Relaxed structures: Cu3In2AlO6

Films of Cu3In2AlO6 with (100) faces were cut to different thicknesses. Each has the bulk's composition, and bare surfaces. Indices refer to the conventional cell of the ordered crystal (C2/m). The in-plane lattice was held at the bulk's, and all atoms relaxed.

Cu3In2AlO6 (C2/m), relaxed in PBE (Quantum ESPRESSO):
{"group": "C2/m", "cell": {"a": 14.997, "b": 3.169, "c": 6.803, "beta": 108.64}, "sites": [["Al", "2d", 0, 0.5, 0.5], ["Cu", "2b", 0, 0.5, 0], ["Cu", "4i", 0.1555, 0, 0.3199], ["In", "4i", 0.1637, 0, 0.8214], ["O", "4i", 0.0605, 0.5, 0.796], ["O", "4i", 0.0817, 0, 0.4915], ["O", "4i", 0.2344, 0, 0.1594]]}

The (100) surface of Cu3In2AlO6 (C2/m), 7.1 Å film, relaxed in PBE (Quantum ESPRESSO):
12
Lattice="3.1682 0 0 0 6.8016 0 0 0 19.6781" pbc="T T F"
O 1.584 2.271 6.602
In 1.584 0.593 7.638
Cu 1.584 3.714 7.693
O 1.584 5.409 8.578
O 0 0.684 9.105
Cu 0 2.391 9.839
Al 0 5.791 9.839
O 0 4.097 10.573
O 1.584 6.174 11.1
Cu 1.584 1.067 11.986
In 1.584 4.188 12.04
O 1.584 2.51 13.076

The (100) surface of Cu3In2AlO6 (C2/m), 14.3 Å film, relaxed in PBE (Quantum ESPRESSO):
24
Lattice="3.1682 0 0 0 6.8016 0 0 0 26.8056" pbc="T T F"
O 1.584 2.28 6.585
In 1.584 0.626 7.658
Cu 1.584 3.727 7.667
O 1.584 5.404 8.565
O 0 0.718 9.111
Al 0 5.783 9.825
Cu 0 2.417 9.908
O 0 4.102 10.711
O 1.584 6.224 10.989
Cu 1.584 0.97 12.013
In 1.584 4.418 12.193
O 1.584 2.43 13.156
O 0 4.741 13.65
In 0 2.753 14.612
Cu 0 6.202 14.792
O 0 0.947 15.817
O 1.584 3.069 16.095
Cu 1.584 4.755 16.898
Al 1.584 1.389 16.981
O 1.584 6.454 17.694
O 0 1.767 18.241
Cu 0 3.445 19.139
In 0 6.545 19.148
O 0 4.892 20.221

The (100) surface of Cu3In2AlO6 (C2/m), 21.4 Å film, relaxed in PBE (Quantum ESPRESSO):
36
Lattice="3.1682 0 0 0 6.8016 0 0 0 33.933" pbc="T T F"
O 1.584 2.279 6.586
In 1.584 0.624 7.656
Cu 1.584 3.725 7.669
O 1.584 5.404 8.565
O 0 0.717 9.11
Al 0 5.785 9.826
Cu 0 2.416 9.903
O 0 4.1 10.704
O 1.584 6.224 10.991
Cu 1.584 0.965 12.028
In 1.584 4.408 12.185
O 1.584 2.428 13.169
O 0 4.744 13.635
In 0 2.775 14.626
Cu 0 6.209 14.76
O 0 0.93 15.805
O 1.584 3.103 16.098
Al 1.584 1.38 16.967
Cu 1.584 4.781 16.967
O 1.584 6.459 17.835
O 0 1.83 18.128
Cu 0 3.353 19.173
In 0 6.787 19.307
O 0 4.818 20.298
O 1.584 0.332 20.764
In 1.584 5.154 21.748
Cu 1.584 1.796 21.905
O 1.584 3.338 22.942
O 0 5.462 23.229
Cu 0 0.345 24.03
Al 0 3.777 24.107
O 0 2.043 24.823
O 1.584 4.158 25.368
In 1.584 2.136 26.277
Cu 1.584 5.837 26.264
O 1.584 0.482 27.347
